LaSbV2O8 (I-4m2)

The starting structure is that of LaBiV2O8 (I-4m2), with Bi replaced by Sb.

VASP relaxed the atoms and the lattice in PBE+U, with PBE PAW potentials (O, V_pv, Sb, La), a 520 eV cutoff, Gaussian smearing of 0.05 eV, U = 3.25 eV on V d and 5×5×5 k-points along the computed cell's own vectors. r2SCAN was run once at that geometry, with no U, from the same starting spins. The spins are collinear and spin–orbit coupling is left out, so no moment has an orbital part. An atom's moment is the part within a sphere round it, so the atoms' moments needn't add up to the cell's.

Computing times, on virtual CPUs of a shared server
Method | k-points | Work | Runs | Total CPU time
PBE+U (VASP) | 5×5×5 | 1 cell of 12 atoms, relaxed | 5 | 1.8 h
r2SCAN (VASP) | 5×5×5 | 1 cell of 12 atoms, fixed geometry | 1 | 17 min
A total includes any relaxation, mostly from another method's geometry, and further runs for band edges, spin states, other properties or references, whose cells and meshes can differ.

A machine-learned potential finds that the relaxed structure, once disturbed, distorts and gains about 25 meV per atom or more. The PBE+U formation energy is against the pure elements, each relaxed by the same method but with no U on V. It includes the fitted corrections of Wang et al. (2021) that the Materials Project uses: −0.687 eV for each O and −1.700 eV for each V. In a test on known compounds, such values lay typically 0.05 eV per atom from measured enthalpies, and over 0.18 in one case of ten. It doesn't show whether the crystal is stable against other compounds.

The crystal is tetragonal, I-4m2 (No. 119), with a = 7.404 Å, c = 6.505 Å. These and the sites are of the conventional cell, and the computed one has 12 atoms.

Element | Site | Position | Spin moment in PBE+U (μB) | Spin moment in r2SCAN (μB)
O | 8i | 0, 0.3160, 0.0816 | 0.00 | 0.00
O | 8i | 0.1768, 0, 0.3225 | 0.00 | 0.00
V | 2c | 0, 1/2, 1/4 | 0.00 | 0.00
V | 2b | 0, 0, 1/2 | 0.00 | 0.00
Sb | 2a | 0, 0, 0 | 0.00 | 0.00
La | 2d | 1/2, 0, 1/4 | 0.00 | 0.00

Net spin moment of the 12-atom cell: PBE+U gives 0.00 μB, r2SCAN gives 0.00 μB
Formation energy: PBE+U gives −2.627 eV/atom
Volume: PBE+U gives 14.86 Å³ per atom

In PBE+U the state given has no atom with a moment of 0.1 μB or more, and a gap at the computed k-points. Its spins started with sizes of 3 μB on V. The crystal was first relaxed from a start with parallel spins, and two other patterns of signs were then tried at that geometry. Both ended with much the same moments as the first. An order that wasn't tried may lie lower. The relaxation kept the symmetry of the atoms and their starting spins. Any distortions of under 0.02 Å were then averaged out.